Relaxed structures from a DFT study of interstitial Zn in GeO2 (P3121)

They can include metastable forms and reference structures, such as a clean host or a free molecule. Learned potentials proposed many of the starting structures, and made any amorphous part.

A periodic cell (Ge24O48Zn, charge +1, net moment 1 μB), relaxed in HSE06:
73
Lattice="-4.9875 -8.6387 0 -9.9751 0 0 0 0 -11.3487" pbc="T T T"
Ge -13.608 -6.337 -11.335
Ge -11.084 -1.992 -11.33
O -4.141 -4.77 -10.793
O -9.105 -4.68 -10.808
O -1.697 -0.446 -10.788
O -6.758 -0.464 -10.698
Zn -10.692 -7.427 -10.359
O -8.71 -7.35 -10.102
O -13.86 -7.423 -9.982
O -11.256 -3.109 -9.989
O -6.248 -3.079 -10.004
Ge -5.202 -4.358 -9.458
Ge -10.157 -4.337 -9.448
Ge -7.946 -0.121 -9.373
Ge -2.705 -0.036 -9.442
O -11.048 -5.832 -9.044
O -6.259 -5.65 -8.968
O -8.907 -1.443 -8.866
O -3.813 -1.276 -8.946
O -11.729 -8.228 -8.191
O -4.245 -3.906 -8.075
O -6.785 -8.207 -8.045
O -9.295 -4.007 -7.978
Ge -3.665 -2.35 -7.562
Ge -11.153 -6.727 -7.476
Ge -6.167 -6.66 -7.546
Ge -8.684 -2.465 -7.445
O -2.013 -2.537 -7.055
O -4.524 -6.894 -7.022
O -7.008 -2.607 -7.036
O -9.529 -6.989 -6.94
O -7.034 -5.971 -6.204
O -12.037 -5.934 -6.229
O -4.518 -1.683 -6.2
O -9.506 -1.735 -6.106
Ge -3.696 -6.191 -5.657
Ge -6.157 -1.907 -5.681
Ge -1.204 -1.894 -5.651
Ge -8.652 -6.232 -5.626
O -9.305 -4.69 -5.153
O -4.271 -4.633 -5.165
O -6.817 -0.357 -5.239
O -1.801 -0.338 -5.165
O -13.748 -7.255 -4.279
O -11.322 -2.948 -4.268
O -6.294 -2.924 -4.272
O -8.757 -7.242 -4.206
Ge -12.728 -8.586 -3.813
Ge -7.737 -8.581 -3.758
Ge -10.262 -4.226 -3.772
Ge -5.249 -4.221 -3.78
O -6.223 -5.589 -3.321
O -11.304 -5.506 -3.189
O -8.772 -1.22 -3.235
O -3.763 -1.25 -3.237
O -11.631 -8.209 -2.501
O -6.704 -8.192 -2.404
O -9.237 -3.852 -2.413
O -4.285 -3.842 -2.379
Ge -11.042 -6.677 -1.953
Ge -5.999 -6.669 -1.984
Ge -8.61 -2.314 -1.893
Ge -3.616 -2.32 -1.874
O -4.354 -6.906 -1.459
O -6.962 -2.565 -1.398
O -1.979 -2.601 -1.361
O -9.432 -6.904 -1.298
O -6.777 -5.978 -0.56
O -9.435 -1.723 -0.47
O -4.476 -1.653 -0.493
O -11.862 -6.334 -0.379
Ge -8.411 -6.146 -0.076
Ge -6.104 -2.002 -0.003

A periodic cell (Ge24O48Zn), relaxed in HSE06:
73
Lattice="-4.9875 -8.6387 0 -9.9751 0 0 0 0 -11.3487" pbc="T T T"
Ge -13.566 -6.345 -11.303
Ge -8.657 -6.348 -11.334
O -1.912 -0.51 -10.871
O -9.2 -4.782 -10.815
O -4.143 -4.819 -10.691
O -6.579 -0.055 -10.65
Zn -5.295 -1.343 -10.518
O -6.164 -3.146 -10.2
O -11.266 -3.066 -10.009
O -13.861 -7.388 -9.946
O -8.812 -7.408 -9.95
Ge -10.228 -4.353 -9.471
Ge -12.717 -8.592 -9.407
Ge -5.247 -4.4 -9.413
Ge -2.725 -0.004 -9.436
O -11.24 -5.666 -8.954
O -8.718 -1.327 -8.961
O -3.84 -1.309 -8.967
O -6.309 -5.668 -8.89
O -6.744 -8.287 -8.06
O -9.27 -3.912 -8.085
O -4.3 -3.901 -8.045
O -11.859 -8.198 -7.912
Ge -8.629 -2.374 -7.586
Ge -11.121 -6.681 -7.54
Ge -6.135 -6.737 -7.526
Ge -3.693 -2.372 -7.531
O -4.483 -6.993 -7.081
O -2.036 -2.538 -7.073
O -9.475 -6.9 -7.026
O -6.995 -2.621 -7.039
O -6.98 -6.081 -6.162
O -11.967 -5.947 -6.204
O -9.489 -1.716 -6.221
O -4.546 -1.66 -6.205
Ge -3.632 -6.263 -5.746
Ge -6.178 -1.944 -5.652
Ge -1.149 -1.925 -5.693
Ge -8.634 -6.241 -5.649
O -4.385 -4.749 -5.365
O -1.757 -0.377 -5.193
O -9.203 -4.685 -5.136
O -6.806 -0.42 -5.132
O -8.764 -7.308 -4.28
O -13.751 -7.241 -4.323
O -11.265 -3.002 -4.334
O -6.248 -3.027 -4.289
Ge -5.212 -4.369 -3.889
Ge -12.784 -8.579 -3.781
Ge -7.705 -8.595 -3.798
Ge -10.193 -4.252 -3.759
O -11.182 -5.579 -3.252
O -6.235 -5.636 -3.275
O -3.733 -1.263 -3.28
O -8.905 -1.173 -3.273
O -3.949 -3.99 -2.75
O -11.777 -8.162 -2.439
O -6.694 -8.216 -2.441
O -9.205 -3.794 -2.404
Ge -3.479 -2.464 -2.057
Ge -11.128 -6.664 -1.893
Ge -6.093 -6.684 -1.882
Ge -8.658 -2.211 -1.885
O -1.858 -2.621 -1.478
O -9.494 -6.967 -1.369
O -4.455 -6.901 -1.366
O -7.036 -2.188 -1.379
Ge -6.026 -3.558 -0.804
O -4.534 -2.265 -0.694
O -11.964 -5.99 -0.522
O -9.501 -1.63 -0.471
O -6.989 -6.246 -0.445
Ge -11.117 -1.99 -0.02

A periodic cell (Ge24O48Zn, charge +1, net moment 1 μB), relaxed in HSE06:
73
Lattice="-4.9875 -8.6387 0 -9.9751 0 0 0 0 -11.3487" pbc="T T T"
Ge -3.689 -6.326 -11.343
Ge -11.096 -2.029 -11.294
O -9.062 -4.66 -10.797
O -1.686 -0.482 -10.77
O -4.122 -4.761 -10.741
O -6.689 -0.411 -10.658
Zn -10.554 -7.375 -10.6
O -8.612 -7.252 -10.147
O -13.852 -7.44 -10.001
O -11.258 -3.156 -9.968
O -6.262 -3.051 -10.017
Ge -7.685 -8.59 -9.475
Ge -10.122 -4.376 -9.468
Ge -5.216 -4.32 -9.448
Ge -7.904 -0.088 -9.366
O -10.989 -5.904 -9.09
O -6.288 -5.567 -8.91
O -8.841 -1.442 -8.902
O -3.822 -1.175 -8.944
O -11.821 -8.239 -8.075
O -6.762 -8.171 -8.067
O -4.261 -3.823 -8.084
O -9.344 -3.994 -7.959
Ge -3.676 -2.269 -7.582
Ge -11.138 -6.738 -7.511
Ge -6.175 -6.628 -7.538
Ge -8.689 -2.46 -7.471
O -4.521 -6.842 -7.057
O -2.034 -2.49 -7.064
O -7.026 -2.642 -7.028
O -9.533 -7.009 -6.928
O -12.025 -5.919 -6.28
O -7.04 -5.998 -6.167
O -4.544 -1.65 -6.206
O -9.517 -1.724 -6.139
Ge -3.676 -6.182 -5.69
Ge -6.171 -1.933 -5.682
Ge -1.206 -1.894 -5.657
Ge -8.661 -6.258 -5.608
O -6.854 -0.398 -5.234
O -9.313 -4.716 -5.146
O -4.254 -4.642 -5.149
O -1.791 -0.342 -5.146
O -13.775 -7.274 -4.34
O -11.325 -2.972 -4.291
O -6.283 -2.952 -4.273
O -8.759 -7.258 -4.182
Ge -12.801 -8.623 -3.842
Ge -10.272 -4.247 -3.772
Ge -5.243 -4.247 -3.768
Ge -7.719 -8.582 -3.735
O -6.221 -5.593 -3.263
O -8.841 -1.255 -3.257
O -11.3 -5.544 -3.206
O -3.743 -1.256 -3.223
O -11.746 -8.238 -2.512
O -6.691 -8.188 -2.386
O -9.254 -3.863 -2.414
O -4.285 -3.846 -2.368
Ge -11.153 -6.716 -1.953
Ge -5.942 -6.686 -1.937
Ge -8.649 -2.318 -1.891
Ge -3.613 -2.327 -1.863
O -4.26 -6.917 -1.527
O -6.991 -2.502 -1.392
O -1.987 -2.621 -1.337
O -9.682 -7.129 -1.105
O -9.46 -1.736 -0.466
O -4.483 -1.665 -0.488
O -11.945 -6.254 -0.402
O -6.476 -6.131 -0.361
Ge -8.294 -6.065 -0.264
Ge -6.114 -1.968 -0.002

A periodic cell (Ge24O48Zn, charge +2), relaxed in DD-RSH-CAM:
73
Lattice="-4.9875 -8.6387 0 -9.9751 0 0 0 0 -11.3487" pbc="T T T"
Ge -13.623 -6.365 -11.319
Ge -11.102 -1.997 -11.33
O -9.091 -4.755 -10.778
O -4.147 -4.84 -10.75
O -6.71 -0.483 -10.66
O -1.712 -0.492 -10.742
Zn -10.689 -7.428 -10.361
O -8.72 -7.397 -10.139
O -6.199 -3.093 -10.051
O -13.798 -7.474 -10.01
O -11.188 -3.134 -10.028
Ge -10.123 -4.336 -9.464
Ge -5.186 -4.346 -9.457
Ge -7.898 -0.128 -9.382
Ge -2.71 -0.034 -9.439
O -10.97 -5.825 -9.053
O -6.223 -5.61 -8.937
O -3.797 -1.238 -8.908
O -8.828 -1.41 -8.834
O -11.691 -8.145 -8.284
O -6.807 -8.129 -8.096
O -4.239 -3.844 -8.122
O -9.287 -3.954 -8.026
Ge -3.678 -2.325 -7.559
Ge -11.147 -6.694 -7.51
Ge -6.189 -6.626 -7.544
Ge -8.685 -2.453 -7.444
O -4.585 -6.87 -6.991
O -7.045 -2.587 -7.002
O -2.059 -2.513 -7.031
O -9.576 -6.956 -6.92
O -12.092 -5.965 -6.316
O -7.097 -5.986 -6.241
O -4.566 -1.703 -6.233
O -9.552 -1.775 -6.144
Ge -3.701 -6.211 -5.673
Ge -6.163 -1.935 -5.67
Ge -1.216 -1.927 -5.651
Ge -8.671 -6.253 -5.621
O -6.809 -0.413 -5.2
O -9.333 -4.754 -5.114
O -4.252 -4.684 -5.137
O -1.792 -0.399 -5.136
O -13.679 -7.264 -4.317
O -11.287 -2.987 -4.298
O -6.242 -2.964 -4.299
O -8.711 -7.276 -4.242
Ge -12.702 -8.582 -3.816
Ge -7.71 -8.589 -3.765
Ge -10.247 -4.231 -3.757
Ge -5.212 -4.231 -3.782
O -6.165 -5.572 -3.286
O -8.726 -1.18 -3.202
O -3.72 -1.22 -3.205
O -11.257 -5.474 -3.11
O -11.639 -8.153 -2.518
O -6.703 -8.15 -2.435
O -9.232 -3.791 -2.441
O -4.281 -3.794 -2.404
Ge -6.007 -6.661 -1.984
Ge -11.074 -6.665 -1.923
Ge -8.631 -2.282 -1.895
Ge -3.631 -2.298 -1.878
O -4.402 -6.885 -1.41
O -2.036 -2.576 -1.311
O -7.02 -2.508 -1.346
O -9.52 -6.897 -1.206
O -6.841 -6.024 -0.593
O -9.49 -1.732 -0.503
O -4.518 -1.653 -0.533
O -11.905 -6.397 -0.37
Ge -8.427 -6.188 -0.068
Ge -6.104 -2.001 -0.007

A periodic cell (Ge24O48Zn, charge +1, net moment 1 μB), relaxed in DD-RSH-CAM:
73
Lattice="-4.9875 -8.6387 0 -9.9751 0 0 0 0 -11.3487" pbc="T T T"
Ge -13.614 -6.358 -11.33
Ge -11.097 -2.004 -11.326
O -4.148 -4.828 -10.761
O -9.081 -4.721 -10.774
O -6.754 -0.499 -10.669
O -1.698 -0.493 -10.749
Zn -10.683 -7.441 -10.359
O -8.682 -7.372 -10.13
O -13.835 -7.464 -10.017
O -11.201 -3.132 -10.021
O -6.206 -3.102 -10.043
Ge -5.184 -4.353 -9.461
Ge -10.135 -4.343 -9.456
Ge -7.924 -0.119 -9.38
Ge -2.693 -0.022 -9.443
O -11.005 -5.816 -9.032
O -6.219 -5.615 -8.93
O -3.772 -1.244 -8.914
O -8.867 -1.408 -8.832
O -11.748 -8.173 -8.218
O -6.786 -8.149 -8.081
O -4.243 -3.849 -8.117
O -9.297 -3.957 -8.01
Ge -3.673 -2.327 -7.565
Ge -11.159 -6.706 -7.502
Ge -6.178 -6.637 -7.543
Ge -8.696 -2.448 -7.451
O -4.574 -6.871 -6.984
O -7.055 -2.593 -7
O -2.059 -2.52 -7.02
O -9.579 -6.968 -6.914
O -12.078 -5.965 -6.281
O -7.089 -5.995 -6.238
O -4.566 -1.708 -6.237
O -9.549 -1.771 -6.134
Ge -3.694 -6.211 -5.663
Ge -6.168 -1.931 -5.679
Ge -8.67 -6.254 -5.629
Ge -1.214 -1.925 -5.647
O -6.812 -0.413 -5.199
O -9.318 -4.749 -5.119
O -4.256 -4.684 -5.137
O -1.796 -0.399 -5.131
O -13.691 -7.273 -4.313
O -11.287 -2.986 -4.296
O -6.244 -2.959 -4.304
O -8.71 -7.274 -4.245
Ge -12.701 -8.582 -3.809
Ge -7.712 -8.583 -3.758
Ge -10.247 -4.237 -3.766
Ge -5.218 -4.23 -3.784
O -6.174 -5.568 -3.292
O -8.724 -1.185 -3.201
O -3.718 -1.22 -3.2
O -11.259 -5.485 -3.141
O -11.624 -8.155 -2.527
O -9.232 -3.798 -2.451
O -6.693 -8.146 -2.439
O -4.276 -3.795 -2.415
Ge -6.008 -6.65 -1.978
Ge -11.057 -6.661 -1.929
Ge -8.624 -2.295 -1.896
Ge -3.632 -2.301 -1.871
O -4.396 -6.878 -1.428
O -7.011 -2.534 -1.361
O -9.468 -6.86 -1.274
O -2.03 -2.573 -1.319
O -6.825 -5.996 -0.591
O -9.485 -1.741 -0.508
O -4.524 -1.673 -0.525
O -11.898 -6.361 -0.392
Ge -8.423 -6.166 -0.07
Ge -6.122 -2.006 -0.001

A periodic cell (Ge24O48Zn), relaxed in DD-RSH-CAM:
73
Lattice="-4.9875 -8.6387 0 -9.9751 0 0 0 0 -11.3487" pbc="T T T"
Ge -13.579 -6.353 -11.299
Ge -8.668 -6.373 -11.338
O -9.195 -4.84 -10.782
O -1.9 -0.566 -10.834
O -4.129 -4.855 -10.655
O -6.55 -0.089 -10.601
Zn -5.263 -1.36 -10.509
O -6.108 -3.16 -10.223
O -8.774 -7.451 -9.993
O -13.816 -7.402 -9.966
O -11.217 -3.098 -10.047
Ge -10.202 -4.356 -9.472
Ge -12.691 -8.579 -9.398
Ge -5.224 -4.397 -9.415
Ge -2.71 -0.018 -9.441
O -3.813 -1.296 -8.954
O -11.193 -5.637 -8.915
O -6.265 -5.643 -8.871
O -8.672 -1.292 -8.929
O -6.753 -8.236 -8.094
O -9.257 -3.858 -8.126
O -4.314 -3.847 -8.068
O -11.877 -8.133 -7.923
Ge -8.635 -2.35 -7.591
Ge -6.143 -6.721 -7.538
Ge -11.136 -6.649 -7.526
Ge -3.707 -2.35 -7.535
O -4.524 -6.977 -7.06
O -9.525 -6.872 -6.983
O -7.04 -2.597 -7.003
O -2.082 -2.51 -7.046
O -9.536 -1.74 -6.26
O -7.021 -6.107 -6.203
O -12.02 -5.945 -6.229
O -4.592 -1.677 -6.238
Ge -3.654 -6.277 -5.752
Ge -6.188 -1.957 -5.651
Ge -1.161 -1.944 -5.697
Ge -8.635 -6.262 -5.644
O -4.403 -4.796 -5.343
O -1.757 -0.431 -5.161
O -9.2 -4.741 -5.096
O -6.81 -0.465 -5.107
O -13.715 -7.271 -4.362
O -11.222 -3.03 -4.369
O -8.715 -7.337 -4.309
O -6.21 -3.039 -4.314
Ge -5.2 -4.365 -3.892
Ge -12.767 -8.579 -3.788
Ge -7.678 -8.6 -3.794
Ge -10.182 -4.259 -3.76
O -6.189 -5.619 -3.259
O -11.149 -5.553 -3.205
O -8.856 -1.154 -3.245
O -3.684 -1.239 -3.243
O -3.954 -3.938 -2.788
O -6.679 -8.166 -2.474
O -11.779 -8.118 -2.477
O -9.214 -3.744 -2.439
Ge -3.496 -2.455 -2.054
Ge -11.141 -6.655 -1.887
Ge -6.101 -6.661 -1.885
Ge -8.667 -2.2 -1.89
O -1.908 -2.614 -1.443
O -9.542 -6.955 -1.336
O -4.498 -6.87 -1.327
O -7.079 -2.218 -1.333
Ge -6.034 -3.542 -0.788
O -4.572 -2.264 -0.73
O -7.039 -6.269 -0.49
O -12.005 -6.028 -0.543
O -9.544 -1.655 -0.515
Ge -11.125 -2.014 -0.024

A periodic cell (Ge24O48Zn, charge +1, net moment 1 μB), relaxed in DD-RSH-CAM:
73
Lattice="-4.9875 -8.6387 0 -9.9751 0 0 0 0 -11.3487" pbc="T T T"
Ge -3.688 -6.35 -11.324
Ge -11.106 -2.045 -11.292
O -9.039 -4.737 -10.775
O -4.149 -4.822 -10.721
O -1.688 -0.535 -10.728
Zn -10.548 -7.384 -10.581
O -6.664 -0.427 -10.625
O -8.608 -7.29 -10.2
O -6.224 -3.059 -10.065
O -13.813 -7.48 -10.024
O -11.201 -3.194 -10.009
Ge -7.681 -8.575 -9.489
Ge -10.095 -4.396 -9.484
Ge -5.209 -4.308 -9.461
Ge -7.876 -0.091 -9.364
O -10.942 -5.902 -9.079
O -6.256 -5.523 -8.875
O -8.789 -1.427 -8.877
O -3.795 -1.133 -8.916
O -11.816 -8.193 -8.109
O -6.773 -8.103 -8.117
O -4.257 -3.76 -8.145
O -9.344 -3.96 -8.003
Ge -3.689 -2.24 -7.592
Ge -11.144 -6.721 -7.524
Ge -6.191 -6.6 -7.543
Ge -8.698 -2.457 -7.478
O -4.573 -6.817 -7.026
O -7.07 -2.635 -6.996
O -2.083 -2.468 -7.036
O -9.58 -6.984 -6.901
O -12.071 -5.937 -6.332
O -4.597 -1.67 -6.251
O -7.092 -6.017 -6.204
O -9.56 -1.761 -6.175
Ge -3.682 -6.194 -5.699
Ge -6.183 -1.957 -5.681
Ge -1.216 -1.925 -5.658
Ge -8.675 -6.277 -5.609
O -6.857 -0.455 -5.196
O -9.326 -4.771 -5.111
O -4.246 -4.689 -5.116
O -1.778 -0.401 -5.111
O -13.726 -7.286 -4.377
O -11.29 -3.013 -4.326
O -6.236 -2.986 -4.306
O -8.708 -7.292 -4.223
Ge -12.782 -8.61 -3.841
Ge -10.256 -4.256 -3.763
Ge -5.217 -4.253 -3.762
Ge -7.683 -8.581 -3.732
O -6.168 -5.571 -3.213
O -8.806 -1.21 -3.228
O -3.692 -1.222 -3.187
O -11.247 -5.522 -3.14
O -11.756 -8.179 -2.533
O -6.669 -8.144 -2.414
O -9.251 -3.793 -2.45
O -4.276 -3.792 -2.399
Ge -11.166 -6.704 -1.924
Ge -5.954 -6.67 -1.907
Ge -8.664 -2.285 -1.895
Ge -3.624 -2.302 -1.862
O -4.294 -6.895 -1.486
O -7.039 -2.443 -1.354
O -2.036 -2.6 -1.294
O -9.739 -7.126 -1.062
O -9.505 -1.754 -0.494
O -4.52 -1.663 -0.526
O -11.969 -6.294 -0.393
O -6.514 -6.18 -0.337
Ge -8.312 -6.094 -0.294
Ge -6.119 -1.953 -0.006

A periodic cell (Ge24O48Zn), relaxed in r2SCAN:
73
Lattice="-4.9875 -8.6387 0 -9.9751 0 0 0 0 -11.3487" pbc="T T T"
Ge -13.544 -6.331 -11.293
Ge -8.659 -6.337 -11.332
O -1.932 -0.458 -10.906
O -9.207 -4.736 -10.848
O -4.118 -4.77 -10.701
O -6.565 -0.021 -10.68
Zn -5.292 -1.333 -10.483
O -6.203 -3.119 -10.175
O -11.314 -3.039 -9.969
O -13.897 -7.374 -9.919
O -8.857 -7.381 -9.911
Ge -10.253 -4.355 -9.47
Ge -12.724 -8.606 -9.42
Ge -7.728 -8.635 -9.424
Ge -5.265 -4.401 -9.408
O -11.278 -5.699 -8.982
O -8.746 -1.366 -9.004
O -3.863 -1.335 -8.982
O -6.347 -5.704 -8.927
O -9.265 -3.965 -8.058
O -6.742 -8.33 -8.018
O -4.298 -3.957 -8.003
O -11.862 -8.252 -7.888
Ge -8.607 -2.397 -7.593
Ge -11.105 -6.71 -7.54
Ge -6.113 -6.75 -7.525
Ge -3.676 -2.398 -7.521
O -4.429 -7.007 -7.111
O -9.427 -6.931 -7.054
O -6.937 -2.64 -7.069
O -1.984 -2.563 -7.11
O -11.92 -5.918 -6.182
O -9.435 -1.696 -6.198
O -4.497 -1.634 -6.171
O -6.929 -6.049 -6.132
Ge -8.614 -6.223 -5.652
Ge -3.618 -6.23 -5.748
Ge -1.129 -1.904 -5.7
Ge -6.163 -1.921 -5.647
O -4.392 -4.694 -5.39
O -9.205 -4.64 -5.168
O -6.803 -0.359 -5.168
O -1.751 -0.327 -5.23
O -8.791 -7.277 -4.251
O -13.794 -7.206 -4.297
O -11.31 -2.979 -4.317
O -6.285 -2.992 -4.246
Ge -5.236 -4.366 -3.882
Ge -12.808 -8.574 -3.787
Ge -7.718 -8.596 -3.804
Ge -10.226 -4.262 -3.768
O -6.28 -5.662 -3.29
O -11.236 -5.614 -3.293
O -3.77 -1.286 -3.324
O -8.953 -1.199 -3.326
O -3.952 -4.041 -2.714
O -6.686 -8.278 -2.414
O -11.789 -8.213 -2.409
O -9.224 -3.835 -2.381
Ge -3.479 -2.47 -2.057
Ge -11.118 -6.687 -1.896
Ge -6.081 -6.715 -1.876
Ge -8.681 -2.214 -1.901
O -1.822 -2.646 -1.498
O -9.451 -6.997 -1.405
O -4.408 -6.915 -1.392
O -7.034 -2.172 -1.404
Ge -6.037 -3.558 -0.797
O -4.53 -2.238 -0.672
O -11.912 -5.965 -0.495
O -9.489 -1.588 -0.457
O -6.956 -6.242 -0.406
Ge -1.151 -1.972 -0.01
